Computed properties of TaCoNiSi3 (R3m)

The starting structure is that of NiSi2 (Fm-3m), with 1/4 of the Si replaced by Ta and 1/2 of the Ni replaced by Co in one ordered arrangement.

How was it computed?
Our DFT code relaxed the cell in r2SCAN, with our DFT code's soft PAW datasets, plane waves to 500 eV, Gaussian smearing of 0.1 eV. That geometry also served for the hybrid HSE06 (our DFT code). A copy was also relaxed with PBEsol (our DFT code) and the machine-learned potential MACE-MPA-0.

Computing times, on virtual CPUs of a shared AMD EPYC server
Method | k-points | One run
r2SCAN (our DFT code) | 12×12×12 | 89 s on 1 CPU
r2SCAN (VASP) | 12×12×12 | not given
PBEsol (our DFT code) | 12×12×12 | 55 s on 1 CPU
r2SCAN (our DFT code, second run) | 12×12×12 | 57 s on 1 CPU
HSE06 (our DFT code) | 11×11×11 | 55 s on 12 CPUs
HSE12s (our DFT code) | 11×11×11 | 58 s on 12 CPUs
MACE-MPA-0 | n/a | under 1 s on 1 CPU
One run is the wall time to compute the 6-atom cell from scratch, at fixed geometry with those k-points, plus any analysis of its bands, orbitals and charges, which differs between methods.

The properties listed below are for a state with no moment on Co or Ni. The density of states is a broadened average over interpolated bands, and can be 20% or more from the value at the Fermi level itself.

Where are the atoms?
The crystal is trigonal (R3m). Its primitive cell in POSCAR format:
TaCoNiSi3
1.0
1.9292 -3.3415 0
1.9292 3.3415 0
-1.9292 1.1138 6.4589
Si Co Ni Ta
3 1 1 1
Direct
0.7559 0.378 0.1339
0.2466 0.1233 0.3699
0.2533 0.6266 0.8799
0.9934 0.4967 0.4902
0.0046 0.0023 0.0069
0.7461 0.8731 0.6192

What does the calculation predict?
Property | Method and value
Band gap (eV) | r2SCAN gives 0.03, HSE06 gives 0.15, PBEsol gives 0.00
Formation energy (eV/atom) | r2SCAN gives −0.421, PBEsol gives −0.509, MACE-MPA-0 gives −0.356
Volume per atom (Å³) | r2SCAN gives 13.88, PBEsol gives 13.81, MACE-MPA-0 gives 14.27
Bulk modulus (GPa) | PBEsol gives 189, MACE-MPA-0 gives 177
Density of states at E_F (states/eV per atom) | PBEsol gives 0.24
Shear modulus (GPa) | PBEsol gives 88, MACE-MPA-0 gives 55

What is known of its stability?
At 0 K, PBEsol finds no imaginary vibration at the zone centre.